Nb3Ti4Ge4 (Immm)

This crystal was modelled from Zr3Co4Ge4 (Immm) by replacing Zr by Nb, then replacing Co by Ti.

The geometry is from r2SCAN (VASP, 500 eV cutoff) under symmetry constraints. Single-point runs followed with N12 (VASP). Values from PBEsol (GPAW) and the machine-learned potential SevenNet-l3i5 follow a separate relaxation.

Computing times, on virtual CPUs of a shared Intel Xeon server
Method | k-points | One run
r2SCAN (VASP) | 8×8×8 | not given
PBEsol (GPAW) | 8×8×8 | 9.9 min on 8 CPUs
N12 (VASP) | 8×8×8 | not given
SevenNet-l3i5 | n/a | under 1 s on 1 CPU
One run is the wall time to compute the 11-atom cell from scratch, at fixed geometry with those k-points, plus any analysis of its bands, orbitals and charges, which differs between methods.

The cell's proportions changed by 31% as it relaxed. N12 is a nonseparable gradient functional of the Minnesota family, fitted to molecules and solids. The density of states is a broadened average over interpolated bands, and can be 20% or more from the value at the Fermi level itself.

The crystal is orthorhombic, Immm (No. 71), with a = 3.413 Å, b = 7.569 Å, c = 14.336 Å. Its sites are Ti 8l (0, 0.306, 0.3310); Ge 4h (0, 0.200, 1/2), 4i (0, 0, 0.2485); Nb 2a (0, 0, 0), 4j (0, 1/2, 0.1086).

Property | Method and value
Formation energy (eV/atom) | r2SCAN gives −0.456, PBEsol gives −0.463, SevenNet-l3i5 gives −0.464
Volume per atom (Å³) | r2SCAN gives 16.83, PBEsol gives 16.45, SevenNet-l3i5 gives 17.06
Bulk modulus (GPa) | SevenNet-l3i5 gives 143
Density of states within 0.4 eV of E_F (states/eV per atom) | r2SCAN gives 0.66, PBEsol gives 0.73, N12 gives 0.78

It has no band gap in r2SCAN, and the states at the Fermi level are mainly Ti d and Nb d.

At 0 K, SevenNet-l3i5 finds it unstable, with imaginary vibration in a supercell of 44 atoms (down to 52i cm⁻¹).